Crystal record: Ti8Ni (I4/mmm)

Ti8Ni was derived from Ta8Ni (I4/mmm) by replacing Ta by Ti.

Structure relaxed by r2SCAN in our DFT code. Also run on that structure: SOGGA (VASP). Relaxed separately: PBEsol (our DFT code) and the machine-learned potential MACE-MPA-0.

Computing times, on virtual CPUs of a shared AMD EPYC server
Method | k-points | One run
r2SCAN (our DFT code) | 10×10×10 | 98 s on 1 CPU
PBEsol (our DFT code) | 10×10×10 | 55 s on 1 CPU
SOGGA (VASP) | 10×10×10 | not given
r2SCAN (our DFT code, second run) | 10×10×10 | 75 s on 1 CPU
MACE-MPA-0 | n/a | under 1 s on 1 CPU
One run is the wall time to compute the 9-atom cell from scratch, at fixed geometry with those k-points, plus any analysis of its bands, orbitals and charges, which differs between methods.

A machine-learned potential finds that this structure, once disturbed, distorts and gains at least 21 meV per atom. The properties listed below are for a state with no moment on Ni. SOGGA is a GGA for solids, which keeps the gradient expansion to second order. The density of states is a broadened average over interpolated bands, and can be 20% or more from the value at the Fermi level itself.

data_Ti8Ni
_symmetry_space_group_name_H-M 'I4/mmm'
_symmetry_Int_Tables_number 139
_cell_length_a 9.779
_cell_length_b 9.779
_cell_length_c 3.041
_cell_angle_alpha 90
_cell_angle_beta 90
_cell_angle_gamma 90
loop_
_atom_site_label
_atom_site_fract_x
_atom_site_fract_y
_atom_site_fract_z
Ni1 0 0 0
Ti1 0.3405 0.3405 0
Ti2 0 0.3337 0

Property | r2SCAN | PBEsol | MACE-MPA-0 | SOGGA
Formation energy (eV/atom) | 0.015 | −0.020 | −0.045 | n/a
Volume per atom (Å³) | 16.16 | 15.63 | 16.03 | n/a
Density of states at E_F (states/eV per atom) | 1.69 | 1.70 | n/a | 1.83

It has no band gap in r2SCAN, and the states at the Fermi level are mainly Ti d.

At 0 K, MACE-MPA-0 finds it unstable against strain.